Relaxed structures: SnGe2N4

In SnGe2N4, a fraction x of the Sn atoms was replaced by Si. Every composition used one cell of 14 atoms with 2 of these sites, and the atoms and the lattice relaxed.

SnSiGe4N8 (Pm), relaxed in PBEsol (our DFT code):
{"group": "Pm", "cell": {"a": 7.977, "b": 3.106, "c": 8.101, "beta": 118.68}, "sites": [["Ge", "1a", 0.1596, 0, 0.7511], ["Ge", "1a", 0.2489, 0, 0.4273], ["Ge", "1b", 0.7601, 0.5, 0.5929], ["Ge", "1b", 0.8397, 0.5, 0.2295], ["N", "1a", 0.2667, 0, 0.0042], ["N", "1a", 0.3489, 0, 0.6849], ["N", "1a", 0.7034, 0, 0.6854], ["N", "1a", 0.9831, 0, 0.29], ["N", "1b", 0.0194, 0.5, 0.6677], ["N", "1b", 0.3322, 0.5, 0.3723], ["N", "1b", 0.6608, 0.5, 0.9653], ["N", "1b", 0.6815, 0.5, 0.3371], ["Si", "1a", 0.5955, 0, 0.8312], ["Sn", "1b", 0.4002, 0.5, 0.1612]]}

SnSiGe4N8 (Pm), relaxed in LDA (CP2K):
{"group": "Pm", "cell": {"a": 7.92, "b": 3.072, "c": 8.03, "beta": 119.11}, "sites": [["Ge", "1a", 0.1628, 0, 0.7524], ["Ge", "1a", 0.2435, 0, 0.4235], ["Ge", "1b", 0.7634, 0.5, 0.595], ["Ge", "1b", 0.8358, 0.5, 0.2302], ["N", "1a", 0.2893, 0, 0.0048], ["N", "1a", 0.3461, 0, 0.6802], ["N", "1a", 0.7012, 0, 0.682], ["N", "1a", 0.9785, 0, 0.2942], ["N", "1b", 0.0224, 0.5, 0.676], ["N", "1b", 0.3199, 0.5, 0.3633], ["N", "1b", 0.6621, 0.5, 0.9649], ["N", "1b", 0.6804, 0.5, 0.3389], ["Si", "1a", 0.5947, 0, 0.8298], ["Sn", "1b", 0.4, 0.5, 0.1647]]}

SiGe2N4 (P21/m), relaxed in PBEsol (our DFT code):
{"group": "P2_1/m", "cell": {"a": 7.882, "b": 3.023, "c": 7.914, "beta": 119.56}, "sites": [["Ge", "2e", 0.1658, 0.75, 0.761], ["Ge", "2e", 0.4053, 0.25, 0.1756], ["N", "2e", 0.0156, 0.25, 0.6932], ["N", "2e", 0.3004, 0.25, 0.3404], ["N", "2e", 0.3282, 0.75, 0.0267], ["N", "2e", 0.3299, 0.75, 0.6585], ["Si", "2e", 0.2366, 0.75, 0.4096]]}

SiGe2N4 (P21/m), relaxed in LDA (CP2K):
{"group": "P2_1/m", "cell": {"a": 7.789, "b": 2.989, "c": 7.829, "beta": 119.61}, "sites": [["Ge", "2e", 0.166, 0.75, 0.7617], ["Ge", "2e", 0.405, 0.25, 0.1749], ["N", "2e", 0.0167, 0.25, 0.6931], ["N", "2e", 0.3017, 0.25, 0.3404], ["N", "2e", 0.3281, 0.75, 0.027], ["N", "2e", 0.3303, 0.75, 0.6601], ["Si", "2e", 0.237, 0.75, 0.4101]]}
